Mg2Si3O8 (C2/m)

The starting structure is that of Mg2Ti3O8 (C2/m), with Ti replaced by Si.

HSE06: hybrid DFT (our DFT code), gave the structure
r2SCAN: meta-GGA DFT (our DFT code), relaxed for itself
SevenNet-l3i5: machine-learned potential, relaxed for itself
rSCAN: meta-GGA DFT (VASP), at the HSE06 geometry

Computing times, on virtual CPUs of a shared AMD EPYC server
Method | k-points | One run
HSE06 (our DFT code) | 6×6×6 | 47 s on 4 CPUs
r2SCAN (our DFT code) | 6×6×6 | 54 s on 1 CPU
rSCAN (VASP) | 6×6×6 | not given
r2SCAN-L (VASP) | 6×6×6 | not given
HISS (our DFT code) | 4×4×4 | 76 s on 1 CPU
SevenNet-l3i5 | n/a | under 1 s on 1 CPU
One run is the wall time to compute the 13-atom cell from scratch, at fixed geometry with those k-points, plus any analysis of its bands, orbitals and charges, which differs between methods. Semilocal runs correct the energies, forces and stresses of HISS (our DFT code) for a coarse k-mesh, and a single run's time leaves them out.

The crystal is monoclinic (C2/m). Its primitive cell in extended XYZ format, in Å:
13
Lattice="5.0016 -2.7103 0.1305 5.0016 2.7103 0.1305 -1.6495 0 4.2688" pbc="T T T"
O 3.853 0 0.359
O 4.501 0 4.171
O 8.85 0 0.644
O -0.496 0 3.886
O 5.397 -1.496 1.835
O 5.397 1.496 1.835
O 2.957 -1.496 2.695
O 2.957 1.496 2.695
Mg 6.135 0 2.994
Mg 2.219 0 1.536
Si -0.825 0 2.134
Si 5.002 1.275 0.13
Si 5.002 -1.275 0.13

Mg has 6 O at 2.01 to 2.20 Å; Si has 6 O at 1.73 to 1.88 Å.

Property | Method and value
Band gap (eV) | HSE06 gives 7.39, r2SCAN gives 6.23, rSCAN gives 6.20
Formation energy (eV/atom) | HSE06 gives −2.812, r2SCAN gives −2.933, SevenNet-l3i5 gives −2.681
Volume per atom (Å³) | HSE06 gives 8.99, r2SCAN gives 9.02, SevenNet-l3i5 gives 9.26
Bulk modulus (GPa) | SevenNet-l3i5 gives 170
Harmonic-mean electron mass (m_e) | r2SCAN gives 0.413
Harmonic-mean hole mass (m_e) | r2SCAN gives 2.93
Shear modulus (GPa) | SevenNet-l3i5 gives 80
Debye temperature from elasticity (K) | SevenNet-l3i5 gives 748

In HSE06 the gap is indirect.

At 0 K, PBEsol in our DFT code finds no imaginary vibration at the zone centre.